Relaxed structures: FeCo3

In FeCo3, every Fe atom was replaced by Mn or Ni. Each began in the structure of FeCo3, and the atoms and the lattice relaxed within its symmetry.

FeCo3 (Pm-3m), spin-polarized, relaxed in LDA (Quantum ESPRESSO):
{"group": "Pm-3m", "cell": {"a": 3.44}, "sites": [["Co", "3c", 0, 0.5, 0.5], ["Fe", "1a", 0, 0, 0]]}

MnCo3 (Pm-3m), spin-polarized, relaxed in PBEsol (VASP):
{"group": "Pm-3m", "cell": {"a": 3.436}, "sites": [["Co", "3c", 0, 0.5, 0.5], ["Mn", "1a", 0, 0, 0]]}

MnCo3 (Pm-3m), spin-polarized, relaxed in LDA (Quantum ESPRESSO):
{"group": "Pm-3m", "cell": {"a": 3.392}, "sites": [["Co", "3c", 0, 0.5, 0.5], ["Mn", "1a", 0, 0, 0]]}

NiCo3 (Pm-3m), spin-polarized, relaxed in LDA (Quantum ESPRESSO):
{"group": "Pm-3m", "cell": {"a": 3.424}, "sites": [["Co", "3c", 0, 0.5, 0.5], ["Ni", "1a", 0, 0, 0]]}
